Relaxed structures: LuTaO4

Biaxial strain was applied to LuTaO4 in the (010) plane. Positive strain is tensile. The atoms and the rest of the lattice relaxed, so that the only stress is the imposed one.

LuTaO4 (P2/c), -1.5% biaxial strain in the (010) plane, relaxed in r2SCAN (VASP):
{"group": "P2/c", "cell": {"a": 4.992, "b": 5.516, "c": 5.172, "beta": 96.13}, "sites": [["Lu", "2e", 0, 0.229, 0.75], ["O", "4g", 0.2474, 0.0843, 0.0952], ["O", "4g", 0.2661, 0.4319, 0.5032], ["Ta", "2f", 0.5, 0.305, 0.25]]}

LuTaO4 (P2/c), -1.5% biaxial strain in the (010) plane, relaxed in PBEsol (VASP):
{"group": "P2/c", "cell": {"a": 4.981, "b": 5.475, "c": 5.152, "beta": 96.4}, "sites": [["Lu", "2e", 0, 0.2308, 0.75], ["O", "4g", 0.247, 0.081, 0.0945], ["O", "4g", 0.2643, 0.4345, 0.5005], ["Ta", "2f", 0.5, 0.3045, 0.25]]}

LuTaO4 (P2/c), -0.75% biaxial strain in the (010) plane, relaxed in r2SCAN (VASP):
{"group": "P2/c", "cell": {"a": 5.03, "b": 5.471, "c": 5.212, "beta": 96.13}, "sites": [["Lu", "2e", 0, 0.2298, 0.75], ["O", "4g", 0.2476, 0.0832, 0.0953], ["O", "4g", 0.2663, 0.4328, 0.5007], ["Ta", "2f", 0.5, 0.3042, 0.25]]}

LuTaO4 (P2/c), -0.75% biaxial strain in the (010) plane, relaxed in PBEsol (VASP):
{"group": "P2/c", "cell": {"a": 5.019, "b": 5.431, "c": 5.191, "beta": 96.4}, "sites": [["Lu", "2e", 0, 0.2318, 0.75], ["O", "4g", 0.247, 0.0799, 0.0948], ["O", "4g", 0.2647, 0.4355, 0.4981], ["Ta", "2f", 0.5, 0.3038, 0.25]]}

LuTaO4 (P2/c), +0.75% biaxial strain in the (010) plane, relaxed in r2SCAN (VASP):
{"group": "P2/c", "cell": {"a": 5.106, "b": 5.38, "c": 5.29, "beta": 96.13}, "sites": [["Lu", "2e", 0, 0.2328, 0.75], ["O", "4g", 0.2482, 0.0797, 0.096], ["O", "4g", 0.2663, 0.4363, 0.4935], ["Ta", "2f", 0.5, 0.3019, 0.25]]}

LuTaO4 (P2/c), +0.75% biaxial strain in the (010) plane, relaxed in PBEsol (VASP):
{"group": "P2/c", "cell": {"a": 5.095, "b": 5.343, "c": 5.27, "beta": 96.4}, "sites": [["Lu", "2e", 0, 0.2338, 0.75], ["O", "4g", 0.2474, 0.0768, 0.0962], ["O", "4g", 0.2651, 0.4388, 0.4918], ["Ta", "2f", 0.5, 0.3021, 0.25]]}

LuTaO4 (P2/c), +1.5% biaxial strain in the (010) plane, relaxed in r2SCAN (VASP):
{"group": "P2/c", "cell": {"a": 5.144, "b": 5.334, "c": 5.33, "beta": 96.13}, "sites": [["Lu", "2e", 0, 0.234, 0.75], ["O", "4g", 0.2487, 0.0774, 0.0969], ["O", "4g", 0.2661, 0.4388, 0.4892], ["Ta", "2f", 0.5, 0.3007, 0.25]]}

LuTaO4 (P2/c), +1.5% biaxial strain in the (010) plane, relaxed in PBEsol (VASP):
{"group": "P2/c", "cell": {"a": 5.133, "b": 5.298, "c": 5.309, "beta": 96.4}, "sites": [["Lu", "2e", 0, 0.2348, 0.75], ["O", "4g", 0.2478, 0.0745, 0.0974], ["O", "4g", 0.2651, 0.4414, 0.4877], ["Ta", "2f", 0.5, 0.3011, 0.25]]}

LuTaO4 (P2/c), +1.5% biaxial strain in the (010) plane, other dimensions held, relaxed in r2SCAN (VASP):
{"group": "P2/c", "cell": {"a": 5.144, "b": 5.423, "c": 5.33, "beta": 96.13}, "sites": [["Lu", "2e", 0, 0.2299, 0.75], ["O", "4g", 0.247, 0.0853, 0.0988], ["O", "4g", 0.2697, 0.4318, 0.4996], ["Ta", "2f", 0.5, 0.3052, 0.25]]}

LuTaO4 (P2/c), +1.5% biaxial strain in the (010) plane, other dimensions held, relaxed in PBEsol (VASP):
{"group": "P2/c", "cell": {"a": 5.133, "b": 5.386, "c": 5.309, "beta": 96.4}, "sites": [["Lu", "2e", 0, 0.2308, 0.75], ["O", "4g", 0.2461, 0.0822, 0.0991], ["O", "4g", 0.2682, 0.4347, 0.4974], ["Ta", "2f", 0.5, 0.3053, 0.25]]}
